Relaxed structures: CdO

Biaxial strain was applied to CdO in the (110) plane. Positive strain is tensile. The atoms and the rest of the lattice relaxed, so that the only stress is the imposed one.

CdO (Fm-3m), relaxed in mBEEF (VASP):
{"group": "Fm-3m", "cell": {"a": 4.751}, "sites": [["Cd", "4a", 0, 0, 0], ["O", "4b", 0, 0, 0.5]]}

CdO (Fm-3m), -0.75% biaxial strain in the (110) plane, relaxed in r2SCAN (our DFT code):
{"group": "Immm", "cell": {"a": 3.303, "b": 3.354, "c": 4.671}, "sites": [["Cd", "2a", 0, 0, 0], ["O", "2c", 0, 0, 0.5]]}

CdO (Fm-3m), -0.75% biaxial strain in the (110) plane, relaxed in PBEsol (our DFT code):
{"group": "Immm", "cell": {"a": 3.292, "b": 3.344, "c": 4.655}, "sites": [["Cd", "2a", 0, 0, 0], ["O", "2c", 0, 0, 0.5]]}

CdO (Fm-3m), -0.75% biaxial strain in the (110) plane, relaxed in mBEEF (VASP):
{"group": "Immm", "cell": {"a": 3.334, "b": 3.385, "c": 4.716}, "sites": [["Cd", "2a", 0, 0, 0], ["O", "2c", 0, 0, 0.5]]}

CdO (Fm-3m), -0.75% biaxial strain in the (110) plane, relaxed in MS2 (GPAW):
{"group": "Immm", "cell": {"a": 3.297, "b": 3.349, "c": 4.662}, "sites": [["Cd", "2a", 0, 0, 0], ["O", "2c", 0, 0, 0.5]]}

CdO (Fm-3m), -0.75% biaxial strain in the (110) plane, relaxed in HSE06 (our DFT code):
{"group": "Immm", "cell": {"a": 3.303, "b": 3.353, "c": 4.67}, "sites": [["Cd", "2a", 0, 0, 0], ["O", "2c", 0, 0, 0.5]]}

CdO (Fm-3m), -0.75% biaxial strain in the (110) plane, relaxed in rev-vdW-DF2 (CP2K):
{"group": "Immm", "cell": {"a": 3.339, "b": 3.39, "c": 4.722}, "sites": [["Cd", "2a", 0, 0, 0], ["O", "2c", 0, 0, 0.5]]}

CdO (Fm-3m), -1.5% biaxial strain in the (110) plane, relaxed in r2SCAN (our DFT code):
{"group": "Immm", "cell": {"a": 3.278, "b": 3.382, "c": 4.635}, "sites": [["Cd", "2a", 0, 0, 0], ["O", "2c", 0, 0, 0.5]]}

CdO (Fm-3m), -1.5% biaxial strain in the (110) plane, relaxed in PBEsol (our DFT code):
{"group": "Immm", "cell": {"a": 3.267, "b": 3.372, "c": 4.62}, "sites": [["Cd", "2a", 0, 0, 0], ["O", "2c", 0, 0, 0.5]]}

CdO (Fm-3m), -1.5% biaxial strain in the (110) plane, relaxed in mBEEF (VASP):
{"group": "Immm", "cell": {"a": 3.309, "b": 3.411, "c": 4.68}, "sites": [["Cd", "2a", 0, 0, 0], ["O", "2c", 0, 0, 0.5]]}

CdO (Fm-3m), -1.5% biaxial strain in the (110) plane, relaxed in MS2 (GPAW):
{"group": "Immm", "cell": {"a": 3.272, "b": 3.378, "c": 4.627}, "sites": [["Cd", "2a", 0, 0, 0], ["O", "2c", 0, 0, 0.5]]}

CdO (Fm-3m), -1.5% biaxial strain in the (110) plane, relaxed in HSE06 (our DFT code):
{"group": "Immm", "cell": {"a": 3.278, "b": 3.38, "c": 4.635}, "sites": [["Cd", "2a", 0, 0, 0], ["O", "2c", 0, 0, 0.5]]}

CdO (Fm-3m), -1.5% biaxial strain in the (110) plane, relaxed in rev-vdW-DF2 (CP2K):
{"group": "Immm", "cell": {"a": 3.314, "b": 3.418, "c": 4.686}, "sites": [["Cd", "2a", 0, 0, 0], ["O", "2c", 0, 0, 0.5]]}

CdO (Fm-3m), -2.25% biaxial strain in the (110) plane, relaxed in r2SCAN (our DFT code):
{"group": "Immm", "cell": {"a": 3.253, "b": 3.41, "c": 4.6}, "sites": [["Cd", "2a", 0, 0, 0], ["O", "2c", 0, 0, 0.5]]}

CdO (Fm-3m), -2.25% biaxial strain in the (110) plane, relaxed in PBEsol (our DFT code):
{"group": "Immm", "cell": {"a": 3.242, "b": 3.403, "c": 4.585}, "sites": [["Cd", "2a", 0, 0, 0], ["O", "2c", 0, 0, 0.5]]}

CdO (Fm-3m), -2.25% biaxial strain in the (110) plane, relaxed in optB88-vdW (VASP):
{"group": "Immm", "cell": {"a": 3.289, "b": 3.449, "c": 4.652}, "sites": [["Cd", "2a", 0, 0, 0], ["O", "2c", 0, 0, 0.5]]}

CdO (Fm-3m), -2.25% biaxial strain in the (110) plane, relaxed in mBEEF (VASP):
{"group": "Immm", "cell": {"a": 3.284, "b": 3.439, "c": 4.644}, "sites": [["Cd", "2a", 0, 0, 0], ["O", "2c", 0, 0, 0.5]]}

CdO (Fm-3m), -2.25% biaxial strain in the (110) plane, relaxed in MS2 (GPAW):
{"group": "Immm", "cell": {"a": 3.247, "b": 3.408, "c": 4.592}, "sites": [["Cd", "2a", 0, 0, 0], ["O", "2c", 0, 0, 0.5]]}

CdO (Fm-3m), -2.25% biaxial strain in the (110) plane, relaxed in HSE06 (our DFT code):
{"group": "Immm", "cell": {"a": 3.253, "b": 3.408, "c": 4.6}, "sites": [["Cd", "2a", 0, 0, 0], ["O", "2c", 0, 0, 0.5]]}

CdO (Fm-3m), -2.25% biaxial strain in the (110) plane, relaxed in rev-vdW-DF2 (CP2K):
{"group": "Immm", "cell": {"a": 3.288, "b": 3.447, "c": 4.65}, "sites": [["Cd", "2a", 0, 0, 0], ["O", "2c", 0, 0, 0.5]]}

CdO (Fm-3m), -2.25% biaxial strain in the (110) plane, other dimensions held, relaxed in r2SCAN (our DFT code):
{"group": "Immm", "cell": {"a": 3.253, "b": 3.328, "c": 4.6}, "sites": [["Cd", "2a", 0, 0, 0], ["O", "2c", 0, 0, 0.5]]}

CdO (Fm-3m), -2.25% biaxial strain in the (110) plane, other dimensions held, relaxed in PBEsol (our DFT code):
{"group": "Immm", "cell": {"a": 3.242, "b": 3.316, "c": 4.585}, "sites": [["Cd", "2a", 0, 0, 0], ["O", "2c", 0, 0, 0.5]]}

CdO (Fm-3m), -2.25% biaxial strain in the (110) plane, other dimensions held, relaxed in mBEEF (VASP):
{"group": "Immm", "cell": {"a": 3.284, "b": 3.36, "c": 4.644}, "sites": [["Cd", "2a", 0, 0, 0], ["O", "2c", 0, 0, 0.5]]}

CdO (Fm-3m), -2.25% biaxial strain in the (110) plane, other dimensions held, relaxed in MS2 (GPAW):
{"group": "Immm", "cell": {"a": 3.247, "b": 3.322, "c": 4.592}, "sites": [["Cd", "2a", 0, 0, 0], ["O", "2c", 0, 0, 0.5]]}

CdO (Fm-3m), -2.25% biaxial strain in the (110) plane, other dimensions held, relaxed in HSE06 (our DFT code):
{"group": "Immm", "cell": {"a": 3.253, "b": 3.327, "c": 4.6}, "sites": [["Cd", "2a", 0, 0, 0], ["O", "2c", 0, 0, 0.5]]}

CdO (Fm-3m), -2.25% biaxial strain in the (110) plane, other dimensions held, relaxed in rev-vdW-DF2 (CP2K):
{"group": "Immm", "cell": {"a": 3.288, "b": 3.364, "c": 4.65}, "sites": [["Cd", "2a", 0, 0, 0], ["O", "2c", 0, 0, 0.5]]}
